Relaxed structures: HgMgS2

The amount of Ga in HgMgS2 was varied, by putting it in place of one Hg atom in cells of 36 and 16 atoms. In each cell the atoms and the lattice relaxed.

Ga substituting for Hg in HgMgS2 (P3m1), 11.1% Ga, relaxed in PBEsol (VASP):
{"group": "R3m", "cell": {"a": 12.312, "c": 19.659}, "sites": [["Ga", "3a", 0, 0, 0.0579], ["Hg", "3a", 0, 0, 0.3873], ["Hg", "3a", 0, 0, 0.7227], ["Hg", "18c", 0.0005, 0.3307, 0.7216], ["Mg", "9b", 0.1101, 0.2201, 0.2218], ["Mg", "9b", 0.1103, 0.5551, 0.5617], ["Mg", "9b", 0.1106, 0.2212, 0.5575], ["S", "3a", 0, 0, 0.2577], ["S", "3a", 0, 0, 0.5932], ["S", "3a", 0, 0, 0.9386], ["S", "9b", 0.1026, 0.2051, 0.0945], ["S", "9b", 0.1106, 0.2212, 0.7702], ["S", "9b", 0.1108, 0.2217, 0.4328], ["S", "18c", 0.0016, 0.3334, 0.2579]]}

Ga substituting for Hg in HgMgS2 (P3m1), 25% Ga, relaxed in PBEsol (VASP):
16
Lattice="-4.1408 0.0181 -6.4433 4.1408 0.0181 -6.4433 4.1408 -7.1081 0.0188" pbc="T T T"
Mg 0 0.005 -12.719
Ga 4.141 -4.704 -9.598
Hg 2.145 -1.14 -9.65
S 4.141 -6.94 -8.969
S 2.231 -3.609 -8.87
Mg 0 0.017 -6.499
Mg 2.094 -3.567 -6.379
Mg 6.188 -3.567 -6.379
S -2.032 -1.186 -5.786
S 2.032 -1.186 -5.786
S 4.141 -4.751 -5.74
S 0 -4.709 -5.523
Hg 4.141 -4.671 -3.166
Hg 1.996 -1.158 -3.206
S 1.91 -3.627 -2.427
S 4.141 -7.044 -2.257
